Pt2AuTe6 (P-31m)

Pt2AuTe6 was built from Pd2AuTe6 (P-31m) by replacing Pd by Pt.

The geometry is from r2SCAN (our DFT code, 500 eV cutoff) under symmetry constraints. Values from the hybrid HSE06 (our DFT code), PBEsol (our DFT code) and the hybrid HISS+SOC (our DFT code) follow a separate relaxation.

Computing times, on virtual CPUs of a shared AMD EPYC server
Method | k-points | One run
r2SCAN (our DFT code) | 5×5×6 | 86 s on 1 CPU
r2SCAN (GPAW) | 5×5×6 | not given
PBEsol (our DFT code) | 5×5×6 | 37 s on 1 CPU
r2SCAN (our DFT code, second run) | 5×5×6 | 33 s on 1 CPU
OFR2 (VASP) | 5×5×6 | not given
HSE06 (our DFT code) | 5×5×6 | 55 s on 8 CPUs
HISS+SOC (our DFT code) | 5×5×6 | 3.4 min on 16 CPUs
One run is the wall time to compute the 9-atom cell from scratch, at fixed geometry with those k-points, plus any analysis of its bands, orbitals and charges, which differs between methods.

HSE06 tends to make a metal's bands too wide and its moments too large, so a GGA is often nearer to measurement. HISS+SOC tends to make a metal's bands too wide and its moments too large, so a GGA is often nearer to measurement. HISS is a doubly range-separated hybrid on PBE, with exact exchange only at middle range. The density of states is a broadened average over interpolated bands, and can be 20% or more from the value at the Fermi level itself.

Property | Method and value
Formation energy (eV/atom) | r2SCAN gives −0.295, HSE06 gives −0.331, PBEsol gives −0.303
Volume per atom (Å³) | r2SCAN gives 25.81, HSE06 gives 25.28, PBEsol gives 24.62, HISS+SOC gives 25.46
Bulk modulus (GPa) | PBEsol gives 72
Density of states at E_F (states/eV per atom) | r2SCAN gives 0.46, HSE06 gives 0.39, PBEsol gives 0.48, HISS+SOC gives 0.35
Shear modulus (GPa) | PBEsol gives 36
Debye temperature from elasticity (K) | PBEsol gives 216
Highest phonon at Γ (cm⁻¹) | PBEsol gives 164

It has no band gap in r2SCAN. It has none in HSE06 or HISS+SOC either. The machine-learned potential PET-OMat-S disagrees on the bulk modulus, giving 53 GPa.

At 0 K, PBEsol finds no imaginary vibration at the zone centre, though HSE06 finds it unstable, with imaginary vibration at the zone centre (down to 44i cm⁻¹).

data_Pt2AuTe6
_symmetry_space_group_name_H-M 'P-31m'
_symmetry_Int_Tables_number 162
_cell_length_a 7.119
_cell_length_b 7.119
_cell_length_c 5.292
_cell_angle_alpha 90
_cell_angle_beta 90
_cell_angle_gamma 120
loop_
_atom_site_label
_atom_site_fract_x
_atom_site_fract_y
_atom_site_fract_z
Pt1 0.3333 0.6667 0
Te1 0 0.3463 0.2633
Au1 0 0 0